Relaxed structures: KHgC3N3S3

The amount of Si in KHgC3N3S3 was varied, by putting it in place of one N atom (site 3 of 3) in cells of 44 and 22 atoms. In each cell the atoms and the lattice relaxed.

KHgC3N3S3 (P21/m), relaxed in r2SCAN (our DFT code):
{"group": "P2_1/m", "cell": {"a": 11.042, "b": 4.072, "c": 11.395, "beta": 115.63}, "sites": [["C", "2e", 0.0336, 0.25, 0.7855], ["C", "2e", 0.2954, 0.25, 0.4012], ["C", "2e", 0.4754, 0.75, 0.8554], ["Hg", "2e", 0.2252, 0.25, 0.6445], ["K", "2e", 0.2113, 0.75, 0.0964], ["N", "2e", 0.0602, 0.25, 0.8964], ["N", "2e", 0.2325, 0.25, 0.2884], ["N", "2e", 0.4119, 0.25, 0.1255], ["S", "2e", 0.0066, 0.75, 0.3725], ["S", "2e", 0.316, 0.75, 0.8296], ["S", "2e", 0.3937, 0.25, 0.5597]]}

KHgC3N3S3 (P21/m), relaxed in PBEsol (VASP):
{"group": "P2_1/m", "cell": {"a": 10.992, "b": 4.03, "c": 11.372, "beta": 115.23}, "sites": [["C", "2e", 0.0349, 0.25, 0.7827], ["C", "2e", 0.293, 0.25, 0.3976], ["C", "2e", 0.4771, 0.75, 0.8549], ["Hg", "2e", 0.2284, 0.25, 0.645], ["K", "2e", 0.2065, 0.75, 0.0935], ["N", "2e", 0.0615, 0.25, 0.8947], ["N", "2e", 0.2288, 0.25, 0.2841], ["N", "2e", 0.4078, 0.25, 0.1222], ["S", "2e", 0.0048, 0.75, 0.3749], ["S", "2e", 0.3165, 0.75, 0.8257], ["S", "2e", 0.3934, 0.25, 0.5547]]}

KHgC3N3S3 (P21/m), relaxed in LDA+SOC (our DFT code):
{"group": "P2_1/m", "cell": {"a": 10.511, "b": 3.871, "c": 11.024, "beta": 114.75}, "sites": [["C", "2e", 0.0219, 0.25, 0.7818], ["C", "2e", 0.3026, 0.25, 0.3999], ["C", "2e", 0.4692, 0.75, 0.8638], ["Hg", "2e", 0.2202, 0.25, 0.6417], ["K", "2e", 0.2095, 0.75, 0.0893], ["N", "2e", 0.0539, 0.25, 0.897], ["N", "2e", 0.239, 0.25, 0.2839], ["N", "2e", 0.4108, 0.25, 0.1096], ["S", "2e", 0.0215, 0.75, 0.3803], ["S", "2e", 0.3006, 0.75, 0.8283], ["S", "2e", 0.4008, 0.25, 0.5621]]}

KHgC3N3S3 (P21/m), relaxed in r2SCAN+D4+SOC (our DFT code):
{"group": "P2_1/m", "cell": {"a": 10.915, "b": 4.005, "c": 11.32, "beta": 115.58}, "sites": [["C", "2e", 0.0303, 0.25, 0.7842], ["C", "2e", 0.2991, 0.25, 0.404], ["C", "2e", 0.4733, 0.75, 0.8579], ["Hg", "2e", 0.2238, 0.25, 0.6445], ["K", "2e", 0.2121, 0.75, 0.0961], ["N", "2e", 0.058, 0.25, 0.896], ["N", "2e", 0.2362, 0.25, 0.2905], ["N", "2e", 0.4129, 0.25, 0.1232], ["S", "2e", 0.0104, 0.75, 0.3747], ["S", "2e", 0.3122, 0.75, 0.8316], ["S", "2e", 0.3968, 0.25, 0.5638]]}

KHgC3N3S3 (P21/m), relaxed in TM (VASP):
{"group": "P2_1/m", "cell": {"a": 10.797, "b": 3.936, "c": 11.23, "beta": 115.71}, "sites": [["C", "2e", 0.024, 0.25, 0.7818], ["C", "2e", 0.3045, 0.25, 0.4079], ["C", "2e", 0.4656, 0.75, 0.8591], ["Hg", "2e", 0.2193, 0.25, 0.6421], ["K", "2e", 0.2153, 0.75, 0.0971], ["N", "2e", 0.0565, 0.25, 0.8964], ["N", "2e", 0.2403, 0.25, 0.2923], ["N", "2e", 0.4192, 0.25, 0.125], ["S", "2e", 0.0211, 0.75, 0.3794], ["S", "2e", 0.3035, 0.75, 0.8361], ["S", "2e", 0.4026, 0.25, 0.5695]]}

KHgC3N3S3 (P21/m), relaxed in HSE06 (VASP):
{"group": "P2_1/m", "cell": {"a": 11.511, "b": 4.139, "c": 11.584, "beta": 116.08}, "sites": [["C", "2e", 0.0567, 0.25, 0.7942], ["C", "2e", 0.283, 0.25, 0.403], ["C", "2e", 0.4998, 0.25, 0.1502], ["Hg", "2e", 0.249, 0.25, 0.6631], ["K", "2e", 0.1993, 0.75, 0.1077], ["N", "2e", 0.074, 0.25, 0.9013], ["N", "2e", 0.2141, 0.25, 0.2932], ["N", "2e", 0.3944, 0.25, 0.1398], ["S", "2e", 0.0257, 0.25, 0.6407], ["S", "2e", 0.3519, 0.75, 0.8381], ["S", "2e", 0.3902, 0.25, 0.5556]]}

KHgC3N3S3 (P21/m), relaxed in PBEsol+D3(BJ) (SIESTA):
{"group": "P2_1/m", "cell": {"a": 10.635, "b": 3.887, "c": 11.098, "beta": 116.89}, "sites": [["C", "2e", 0.0114, 0.25, 0.7738], ["C", "2e", 0.3114, 0.25, 0.4068], ["C", "2e", 0.4617, 0.75, 0.8632], ["Hg", "2e", 0.2137, 0.25, 0.6352], ["K", "2e", 0.2134, 0.75, 0.0915], ["N", "2e", 0.0492, 0.25, 0.8935], ["N", "2e", 0.2456, 0.25, 0.2857], ["N", "2e", 0.415, 0.25, 0.1084], ["S", "2e", 0.0361, 0.75, 0.3921], ["S", "2e", 0.2905, 0.75, 0.8251], ["S", "2e", 0.4095, 0.25, 0.5744]]}

Si substituting for N (site 3 of 3) in KHgC3N3S3 (P21/m), 16.7% Si, relaxed in r2SCAN (our DFT code):
22
Lattice="0 -3.8777 0 -12.1624 0 -0.3822 4.865 0 -10.3892" pbc="T T T"
Si 3.938 -0.969 -9.561
K -4.553 -0.969 -9.515
N -2.466 -2.908 -9.204
C -1.311 -2.908 -9.023
S 0.323 -2.908 -8.783
C 3.325 -0.969 -7.973
N -5.615 -2.908 -7.657
Hg 0.348 -0.969 -6.702
C -5.648 -2.908 -6.491
S 2.816 -0.969 -6.45
S -2.039 -0.969 -6.069
S -5.525 -2.908 -4.838
C -1.851 -0.969 -4.427
Hg -7.829 -2.908 -4.064
S -10.291 -2.908 -3.969
N -1.786 -0.969 -3.26
C -10.392 -2.908 -2.312
S -7.61 -0.969 -2.009
C -5.978 -0.969 -1.811
N -4.819 -0.969 -1.662
K -2.866 -2.908 -1.559
N -10.443 -2.908 -1.146

Si substituting for N (site 3 of 3) in KHgC3N3S3 (P21/m), 16.7% Si, relaxed in PBEsol (VASP):
22
Lattice="0 -3.8127 0 -12.3689 0 -0.5188 4.8286 0 -10.3125" pbc="T T T"
K -4.748 -0.953 -9.617
Si 3.959 -0.953 -9.407
N -2.665 -2.86 -9.246
C -1.504 -2.86 -9.03
S 0.121 -2.86 -8.749
C 3.145 -0.953 -7.899
N -5.809 -2.86 -7.792
Hg 0.116 -0.953 -6.718
C -5.779 -2.86 -6.615
S 2.567 -0.953 -6.401
S -2.248 -0.953 -6.022
S -5.568 -2.86 -4.974
C -2.022 -0.953 -4.389
S -10.287 -2.86 -4.124
Hg -7.832 -2.86 -4.113
N -1.942 -0.953 -3.212
C -10.439 -2.86 -2.473
S -7.659 -0.953 -2.109
C -6.036 -0.953 -1.854
N -4.875 -0.953 -1.649
K -2.904 -2.86 -1.451
N -10.536 -2.86 -1.299

Si substituting for N (site 3 of 3) in KHgC3N3S3 (P21/m), 16.7% Si, relaxed in r2SCAN+D4+SOC (our DFT code):
22
Lattice="0 -3.8249 0 -11.8065 0 -0.2214 4.8589 0 -10.3514" pbc="T T T"
Si 3.936 -0.956 -9.549
K -4.343 -0.956 -9.336
N -2.261 -2.869 -9.119
C -1.105 -2.869 -8.95
S 0.529 -2.869 -8.722
C 3.45 -0.956 -7.92
N -5.322 -2.869 -7.439
Hg 0.517 -0.956 -6.641
S 2.974 -0.956 -6.388
C -5.388 -2.869 -6.275
S -1.866 -0.956 -6.051
S -5.316 -2.869 -4.62
C -1.686 -0.956 -4.41
Hg -7.638 -2.869 -3.919
S 1.705 -2.869 -3.634
N -1.622 -0.956 -3.243
C -10.216 -2.869 -2.2
S -7.465 -0.956 -1.858
C -5.835 -0.956 -1.668
K -2.722 -2.869 -1.567
N -4.675 -0.956 -1.534
N -10.268 -2.869 -1.034

Si substituting for N (site 3 of 3) in KHgC3N3S3 (P21/m), 16.7% Si, relaxed in TM (VASP):
22
Lattice="0 -3.7619 0 -11.4104 0 -0.1542 4.7575 0 -10.3404" pbc="T T T"
Si 3.744 -0.94 -9.591
K -4.228 -0.94 -9.233
N -2.109 -2.821 -9.079
C -0.938 -2.821 -8.933
S 0.706 -2.821 -8.75
C 3.535 -0.94 -7.899
N -5.069 -2.821 -7.277
Hg 0.643 -0.94 -6.61
S -8.279 -0.94 -6.498
C -5.109 -2.821 -6.102
S -1.786 -0.94 -6.114
C -1.595 -0.94 -4.473
S -5.025 -2.821 -4.445
Hg -7.398 -2.821 -3.827
S 1.519 -2.821 -3.705
N -1.506 -0.94 -3.297
C -10.025 -2.821 -2.203
S -7.346 -0.94 -1.731
K -2.588 -2.821 -1.637
C -5.71 -0.94 -1.562
N -4.538 -0.94 -1.449
N -10.08 -2.821 -1.025

Si substituting for N (site 3 of 3) in KHgC3N3S3 (P21/m), 16.7% Si, relaxed in PBEsol+D3(BJ) (SIESTA):
22
Lattice="0 -3.7164 0 -11.556 0 0.0353 4.9647 0 -9.9298" pbc="T T T"
Si 4.12 -0.929 -9.219
N -1.864 -2.787 -8.718
K -3.94 -0.929 -8.711
C -0.674 -2.787 -8.539
S 0.982 -2.787 -8.303
C -7.735 -0.929 -7.48
N -4.852 -2.787 -6.917
Hg 0.836 -0.929 -6.253
S -8.233 -0.929 -5.922
S -1.611 -0.929 -5.871
C -5.017 -2.787 -5.728
C -1.542 -0.929 -4.208
S -5.129 -2.787 -4.064
Hg -7.596 -2.787 -3.687
S 1.401 -2.787 -3.649
N -1.537 -0.929 -3.004
C -10.254 -2.787 -1.941
S -7.574 -0.929 -1.664
K -2.864 -2.787 -1.607
C -5.935 -0.929 -1.388
N -4.749 -0.929 -1.196
N -10.295 -2.787 -0.735
